Relaxed structures from a DFT study of Sc on Ce's site in CeO2 (Fm-3m)

They can include metastable forms and reference structures, such as a clean host or a free molecule. Learned potentials proposed many of the starting structures, and made any amorphous part.

A periodic cell (Ce19O40Sc, net moment 1 μB), relaxed in DD-RSH-CAM:
60
Lattice="-2.7188 5.4377 8.1565 8.1565 5.4377 2.7188 -8.1565 5.4377 -2.7188" pbc="T T T"
O -4.089 6.793 -1.355
O -4.058 4.061 -1.34
O -6.7 6.914 -1.261
Ce -2.654 2.664 0.001
Ce -5.389 5.355 0.027
Ce 0.009 5.45 0.014
Ce -2.728 8.152 0.01
O -1.367 9.505 1.307
O 1.354 9.61 1.35
O -4.065 4.064 1.373
O -1.36 4.072 1.382
O 1.366 4.13 1.364
O -6.789 6.808 1.355
O -4.065 6.784 1.38
O -1.349 6.789 1.392
O 4.076 6.793 1.369
O 1.356 6.857 1.351
O -4.091 9.511 1.353
Ce 2.718 5.449 2.723
Ce -2.722 5.454 2.737
Ce -5.443 8.166 2.72
Ce 0.014 8.208 2.691
Ce -2.669 10.859 2.692
Ce -0.06 2.768 2.76
O 6.941 6.77 4.049
O -1.335 9.545 4.043
O -1.372 4.102 4.094
O 1.339 4.093 4.106
O -4.072 6.799 4.084
O -1.35 6.819 4.15
O 1.404 6.807 4.069
O 4.16 6.79 4.087
O -9.572 9.518 4.083
O -6.818 9.547 4.103
O -4.075 9.512 4.09
O 1.383 9.516 4.072
O -4.089 12.231 4.085
O -1.367 12.264 4.072
Ce 2.744 8.145 5.437
Ce -5.424 10.872 5.442
Ce 0.014 10.906 5.427
Ce -0.028 5.455 5.489
Ce -2.715 8.133 5.476
Ce -2.73 13.604 5.457
O -4.08 6.738 6.79
O 1.355 6.824 6.789
O -4.053 9.491 6.816
O -1.337 9.52 6.776
O 1.364 9.534 6.776
O 4.079 9.516 6.807
O -4.084 12.224 6.812
O -1.363 12.234 6.796
O 1.358 12.262 6.791
O -1.387 6.783 6.926
Ce 0.036 8.2 8.088
Ce 2.716 10.892 8.163
Ce -0.03 13.641 8.162
O 1.37 9.517 9.501
O 4.08 9.515 9.525
Sc 5.277 10.717 10.711

A periodic cell (Ce19O40Sc, charge -1), relaxed in DD-RSH-CAM:
60
Lattice="-2.7188 5.4377 8.1565 8.1565 5.4377 2.7188 -8.1565 5.4377 -2.7188" pbc="T T T"
O -6.811 6.778 -1.381
Sc 0.016 0.017 0.01
Ce -2.693 2.688 0.002
Ce -5.448 5.437 -0.031
Ce 0 5.438 0.001
Ce -2.693 8.19 0.002
O -6.793 6.793 1.345
O 1.352 9.528 1.347
O -4.075 4.071 1.366
O -1.355 4.077 1.36
O 1.359 4.072 1.356
O 4.081 4.083 1.373
O -4.074 6.803 1.37
O -1.353 6.803 1.359
O 1.359 6.8 1.356
O 4.085 6.797 1.37
O -4.067 9.522 1.363
O -1.344 9.532 1.351
Ce 0 2.688 2.696
Ce -2.727 5.439 2.712
Ce 2.712 5.439 2.728
Ce -5.437 8.157 2.719
Ce 0.002 8.189 2.695
Ce -2.685 10.875 2.707
O -1.369 4.08 4.084
O 1.368 4.073 4.077
O -4.08 6.793 4.091
O -1.37 6.795 4.085
O 1.369 6.806 4.076
O 4.091 6.791 4.082
O 6.814 6.788 4.07
O -9.53 9.533 4.091
O -6.806 9.522 4.076
O -4.086 9.511 4.081
O -1.348 9.518 4.075
O 1.363 9.523 4.069
O -4.087 12.243 4.082
O -1.347 12.233 4.076
Ce 2.72 8.157 5.438
Ce -5.43 10.876 5.43
Ce 0.009 10.877 5.445
Ce -0.031 5.438 5.451
Ce -2.72 8.126 5.463
Ce -2.722 13.627 5.464
O -4.065 6.782 6.816
O -1.373 6.787 6.808
O 1.35 6.791 6.795
O -6.8 9.519 6.786
O -4.076 9.511 6.802
O -1.362 9.515 6.799
O 1.358 9.509 6.79
O 4.077 9.524 6.805
O -6.802 12.236 6.787
O -4.077 12.235 6.803
O -1.363 12.241 6.799
O 1.356 12.242 6.787
Ce -0.022 8.127 8.154
Ce 2.734 10.874 8.191
Ce -0.023 13.626 8.155
O 4.082 9.521 9.523

A periodic cell (Ce19O40Sc, net moment 1 μB), relaxed in DD-RSH-CAM:
60
Lattice="-2.7188 5.4377 8.1565 8.1565 5.4377 2.7188 -8.1565 5.4377 -2.7188" pbc="T T T"
O -6.837 6.747 -1.616
O -4.084 6.811 -1.352
Ce -2.693 2.68 -0.006
Ce -5.412 5.39 -0.033
Ce 0.015 5.443 0.007
Ce -2.701 8.175 0.02
Sc -0.118 10.751 0.013
O -6.792 6.799 1.188
O -1.343 9.532 1.329
O -4.079 4.088 1.359
O -1.356 4.077 1.351
O 1.374 4.069 1.376
O 4.106 4.096 1.369
O -4.07 6.794 1.382
O -1.353 6.803 1.428
O 1.358 6.785 1.35
O -4.074 9.518 1.366
O 1.347 9.494 1.37
Ce -0.045 2.719 2.681
Ce -2.725 5.446 2.74
Ce 2.715 5.454 2.724
Ce -5.437 8.152 2.694
Ce 0.019 8.182 2.72
Ce -2.694 10.886 2.706
O -1.354 9.528 4.047
O -1.344 4.066 4.054
O 1.353 4.091 4.106
O -4.077 6.808 4.08
O 1.375 6.8 4.066
O 4.083 6.801 4.07
O 6.791 6.781 4.084
O -9.523 9.508 4.068
O -6.797 9.532 4.086
O -4.083 9.5 4.095
O 1.369 9.518 4.091
O -4.085 12.236 4.09
O -1.352 12.244 4.085
O -1.367 6.792 4.239
Ce 2.731 8.155 5.44
Ce -5.435 10.889 5.435
Ce 0.003 10.887 5.416
Ce 0.012 5.398 5.462
Ce -2.757 8.174 5.463
Ce -2.715 13.62 5.47
O 1.358 12.251 6.714
O -4.085 6.797 6.795
O 1.354 6.812 6.783
O -6.797 9.524 6.792
O -4.075 9.524 6.798
O -1.344 9.525 6.776
O 1.379 9.528 6.799
O 4.094 9.528 6.814
O -4.077 12.243 6.831
O -1.363 12.235 6.803
O -1.394 6.771 7.026
Ce -0.034 13.62 8.147
Ce 0.052 8.207 8.156
Ce 2.749 10.901 8.177
O 4.097 9.537 9.545
O 1.358 12.244 9.495

A periodic cell (Ce19O40Sc, charge +2, atomic moments summing to 0.9 μB), relaxed in r2SCAN:
60
Lattice="-2.7188 5.4377 8.1565 8.1565 5.4377 2.7188 -8.1565 5.4377 -2.7188" pbc="T T T"
O -7.418 6.721 -1.444
O -4.066 4.09 -1.337
O -4.336 6.819 -1.347
Ce -2.732 2.756 -0.079
Ce -0.014 5.437 0.01
Ce -2.739 8.168 0.02
Ce -5.419 5.379 0.053
O -0.612 1.256 1.258
O -4.091 4.073 1.335
O 1.35 6.795 1.34
O -6.781 6.86 1.285
O -1.371 9.577 1.293
O 1.345 9.568 1.31
O -1.369 4.024 1.394
O 1.391 4.044 1.404
O -4.067 6.774 1.395
O -1.354 6.807 1.375
O -4.104 9.494 1.381
Ce -2.72 5.465 2.736
Ce 2.762 5.474 2.717
Ce 0.014 8.197 2.684
Ce -5.437 8.155 2.751
Ce -2.753 10.771 2.786
Ce 0.009 2.939 2.908
O -1.375 12.277 3.978
O -1.372 4.157 4.133
O -4.066 6.784 4.131
O -1.318 6.839 4.115
O 4.35 6.78 4.071
O 1.475 6.855 4.058
O -9.553 9.477 4.059
O -4.086 9.486 4.103
O -1.364 9.528 4.081
O -6.817 9.553 4.117
O 1.357 9.556 4.072
O -4.1 12.186 4.083
O 1.364 4.172 4.152
Ce 2.758 8.164 5.433
Ce -5.473 10.878 5.442
Ce -0.007 10.904 5.413
Ce -2.756 13.563 5.423
Ce -0.007 5.512 5.509
Ce -2.704 8.104 5.5
O 1.375 6.857 6.802
O -4.073 9.489 6.806
O -1.35 9.515 6.804
O 1.362 9.55 6.783
O 4.079 9.498 6.772
O -4.185 12.2 6.819
O -1.412 12.208 6.758
O 1.338 12.26 6.761
O -4.074 6.714 6.898
O -1.357 6.759 6.889
Sc -2.743 16.006 7.914
Ce 0.041 8.245 8.088
Ce -0.04 13.616 8.14
Ce 2.736 10.887 8.173
O 4.098 9.456 9.482
O 1.391 9.553 9.515
O 1.345 12.275 9.498
